GaB2NP2 (P3m1)

GaB2NP2 was built from GaB2NAs2 (P3m1; itself made from BAs by substitution) by replacing As by P.

Method
We optimised the atoms and lattice with plane-wave r2SCAN in our DFT code, keeping the symmetry. For comparison we relaxed it with the hybrid HSE06 (our DFT code) and PBEsol (our DFT code).

Computing times, on virtual CPUs of a shared AMD EPYC server
Method | k-points | One run
r2SCAN (our DFT code) | 9×9×3 | 22 s on 1 CPU
PBEsol (our DFT code) | 9×9×3 | 13 s on 1 CPU
MS2 (GPAW) | 9×9×3 | not given
HSE06 (our DFT code) | 9×9×3 | 34 s on 2 CPUs
HISS (our DFT code) | 9×9×3 | 37 s on 2 CPUs
RPA@r2SCAN (VASP) | n/a | not given
One run is the wall time to compute the 6-atom cell from scratch, at fixed geometry with those k-points, plus any analysis of its bands, orbitals and charges, which differs between methods. The RPA's time for a cell covers about twenty starts of its program, on the primitive cell and several k-meshes, which count as one run.

The formation energy's elemental references include orthorhombic P.

Structure
data_GaB2NP2
_symmetry_space_group_name_H-M 'P3m1'
_symmetry_Int_Tables_number 156
_cell_length_a 3.205
_cell_length_b 3.205
_cell_length_c 7.94
_cell_angle_alpha 90
_cell_angle_beta 90
_cell_angle_gamma 120
loop_
_atom_site_label
_atom_site_fract_x
_atom_site_fract_y
_atom_site_fract_z
B1 0 0 0.2345
B2 0.3333 0.6667 0.8975
N1 0.3333 0.6667 0.6994
Ga1 0.6667 0.3333 0.6145
P1 0 0 0.9873
P2 0.6667 0.3333 0.3168

Stability
At 0 K, PBEsol finds no imaginary vibration at the zone centre. The RPA's numerical error is about 5 meV per atom in a crystal with a clear gap and 15 in one without, or at times three times that, so it doesn't resolve smaller differences. In RPA@r2SCAN (VASP), at the r2SCAN geometry, this crystal's formation energy from the elements is −0.526 eV/atom.

Properties
Property | Method and value
Band gap (eV) | r2SCAN gives 1.28, HSE06 gives 1.94, PBEsol gives 0.97
Formation energy (eV/atom) | r2SCAN gives −0.509, HSE06 gives −0.485, PBEsol gives −0.470
Volume per atom (Å³) | r2SCAN gives 11.77, HSE06 gives 11.71, PBEsol gives 11.68
Bulk modulus (GPa) | r2SCAN gives 170, HSE06 gives 174, PBEsol gives 167

In r2SCAN the gap is direct; the valence edge is mainly P p and B p; the conduction edge is mainly Ga s and N s. The machine-learned potential SevenNet-0 disagrees on the bulk modulus, giving 122 GPa.